Relaxed structures: U2N3

Films of U2N3 were cut with (0001) or (10-11) faces. Each has the bulk's composition, and bare surfaces. The in-plane lattice was held at the bulk's, and all atoms relaxed.

The (10-11) surface of U2N3 (P-3m1), 8.3 Å film, spin-polarized, relaxed in PBEsol:
15
Lattice="3.6592 0 0 -1.8296 6.4938 0 0 0 20.2397" pbc="T T F"
N 0 5.229 6.539
U 1.83 6.315 7.136
N 1.83 1.525 7.462
U 0 3.301 7.655
N 1.83 4.355 8.215
N 0 0.273 9.257
U 1.83 1.381 9.832
N 0 3.093 10.12
U 1.83 4.805 10.407
N 0 5.912 10.983
N 1.83 1.83 12.024
U 0 2.885 12.585
N 1.83 4.661 12.778
U 0 6.364 13.104
N 0 0.957 13.7

The (10-11) surface of U2N3 (P-3m1), 8.3 Å film, spin-polarized, relaxed in r2SCAN:
15
Lattice="3.7131 0 0 -1.8566 6.5842 0 0 0 20.2397" pbc="T T F"
N 0 5.25 6.493
U 1.857 6.366 7.09
N 1.857 1.589 7.449
U 0 3.346 7.617
N 1.857 4.396 8.24
N 0 0.307 9.232
U 1.857 1.4 9.803
N 0 3.136 10.12
U 1.857 4.872 10.437
N 0 5.965 11.007
N 1.857 1.876 12
U 0 2.926 12.623
N 1.857 4.683 12.79
U 0 6.49 13.15
N 0 1.022 13.747
